Relaxed structures: Ir5Co3Al8

Biaxial strain was applied to Ir5Co3Al8 in the (100) plane. Positive strain is tensile. The atoms and the rest of the lattice relaxed, so that the only stress is the imposed one.

Ir5Co3Al8 (Amm2), -1% biaxial strain in the (100) plane, relaxed in LDA (VASP):
{"group": "Amm2", "cell": {"a": 2.957, "b": 5.783, "c": 22.998}, "sites": [["Al", "4d", 0, 0.2384, 0.622], ["Al", "4d", 0, 0.2408, 0.7448], ["Al", "4d", 0, 0.2485, 0.3761], ["Al", "4d", 0, 0.2487, 0.0071], ["Co", "2b", 0.5, 0, 0.0643], ["Co", "2b", 0.5, 0, 0.5637], ["Co", "2b", 0.5, 0, 0.6843], ["Ir", "2b", 0.5, 0, 0.1836], ["Ir", "2b", 0.5, 0, 0.3107], ["Ir", "2b", 0.5, 0, 0.4413], ["Ir", "2b", 0.5, 0, 0.811], ["Ir", "2b", 0.5, 0, 0.941]]}

Ir5Co3Al8 (Amm2), +1% biaxial strain in the (100) plane, relaxed in LDA (VASP):
{"group": "Amm2", "cell": {"a": 2.902, "b": 5.9, "c": 23.463}, "sites": [["Al", "4d", 0, 0.2389, 0.622], ["Al", "4d", 0, 0.241, 0.7448], ["Al", "4d", 0, 0.2483, 0.0071], ["Al", "4d", 0, 0.2485, 0.3761], ["Co", "2b", 0.5, 0, 0.0645], ["Co", "2b", 0.5, 0, 0.5634], ["Co", "2b", 0.5, 0, 0.6844], ["Ir", "2b", 0.5, 0, 0.1838], ["Ir", "2b", 0.5, 0, 0.3107], ["Ir", "2b", 0.5, 0, 0.4411], ["Ir", "2b", 0.5, 0, 0.8112], ["Ir", "2b", 0.5, 0, 0.9409]]}

Ir5Co3Al8 (Amm2), +2% biaxial strain in the (100) plane, relaxed in LDA (VASP):
{"group": "Amm2", "cell": {"a": 2.88, "b": 5.958, "c": 23.695}, "sites": [["Al", "4d", 0, 0.2391, 0.622], ["Al", "4d", 0, 0.241, 0.7449], ["Al", "4d", 0, 0.2482, 0.0071], ["Al", "4d", 0, 0.2485, 0.3761], ["Co", "2b", 0.5, 0, 0.0645], ["Co", "2b", 0.5, 0, 0.5632], ["Co", "2b", 0.5, 0, 0.6844], ["Ir", "2b", 0.5, 0, 0.1839], ["Ir", "2b", 0.5, 0, 0.3107], ["Ir", "2b", 0.5, 0, 0.441], ["Ir", "2b", 0.5, 0, 0.8113], ["Ir", "2b", 0.5, 0, 0.9409]]}

Ir5Co3Al8 (Amm2), +2% biaxial strain in the (100) plane, other dimensions held, relaxed in LDA (VASP):
{"group": "Amm2", "cell": {"a": 2.928, "b": 5.958, "c": 23.695}, "sites": [["Al", "4d", 0, 0.2394, 0.6221], ["Al", "4d", 0, 0.2415, 0.7451], ["Al", "4d", 0, 0.2484, 0.0068], ["Al", "4d", 0, 0.2486, 0.376], ["Co", "2b", 0.5, 0, 0.0644], ["Co", "2b", 0.5, 0, 0.5633], ["Co", "2b", 0.5, 0, 0.6845], ["Ir", "2b", 0.5, 0, 0.1839], ["Ir", "2b", 0.5, 0, 0.3109], ["Ir", "2b", 0.5, 0, 0.4409], ["Ir", "2b", 0.5, 0, 0.8113], ["Ir", "2b", 0.5, 0, 0.9408]]}
